Relaxed structures: CoNbS4

A uniaxial stress strained a sheet of CoNbS4 along a shortest lattice vector. Positive strain is tensile. The atoms and the rest of the lattice relaxed, so that the only stress is the imposed one.

A sheet of CoNbS4, relaxed in LDA (Quantum ESPRESSO):
6
Lattice="0 -5.237 0 3.2771 0 0 0 0 16.1354" pbc="T T F"
S 0 -3.581 6.53
S 1.639 -0.737 6.682
Nb 1.639 -2.668 8.068
Co 0 -0.042 8.068
S 1.639 -0.737 9.454
S 0 -3.581 9.605

A sheet of CoNbS4, +0.5% uniaxial strain along a shortest lattice vector, relaxed in PBE (VASP):
6
Lattice="0 -5.3769 0 3.3821 0 0 0 0 16.1354" pbc="T T F"
S 0 -3.666 6.539
S 1.691 -0.77 6.675
Nb 1.691 -2.731 8.068
Co 0 -0.048 8.068
S 1.691 -0.77 9.461
S 0 -3.666 9.597

A sheet of CoNbS4, +1% uniaxial strain along a shortest lattice vector, relaxed in PBE (VASP):
6
Lattice="0 -5.3707 0 3.399 0 0 0 0 16.1354" pbc="T T F"
S 0 -3.661 6.541
S 1.699 -0.768 6.678
Nb 1.699 -2.73 8.068
Co 0 -0.049 8.068
S 1.699 -0.768 9.458
S 0 -3.661 9.594

A sheet of CoNbS4, +1.5% uniaxial strain along a shortest lattice vector, relaxed in PBE (VASP):
6
Lattice="0 -5.3647 0 3.4158 0 0 0 0 16.1354" pbc="T T F"
S 0 -3.655 6.544
S 1.708 -0.767 6.681
Nb 1.708 -2.729 8.068
Co 0 -0.05 8.068
S 1.708 -0.767 9.455
S 0 -3.655 9.592

A sheet of CoNbS4, +1.5% uniaxial strain along a shortest lattice vector, relaxed in LDA (Quantum ESPRESSO):
6
Lattice="0 -5.2212 0 3.3261 0 0 0 0 16.1354" pbc="T T F"
S 0 -3.569 6.543
S 1.663 -0.731 6.692
Nb 1.663 -2.665 8.068
Co 0 -0.049 8.068
S 1.663 -0.731 9.443
S 0 -3.569 9.593

A sheet of CoNbS4, +1.5% uniaxial strain along a shortest lattice vector, other dimensions held, relaxed in PBE (VASP):
6
Lattice="0 -5.3826 0 3.4158 0 0 0 0 16.1354" pbc="T T F"
S 0 -3.669 6.546
S 1.708 -0.77 6.683
Nb 1.708 -2.736 8.068
Co 0 -0.049 8.068
S 1.708 -0.77 9.453
S 0 -3.669 9.589
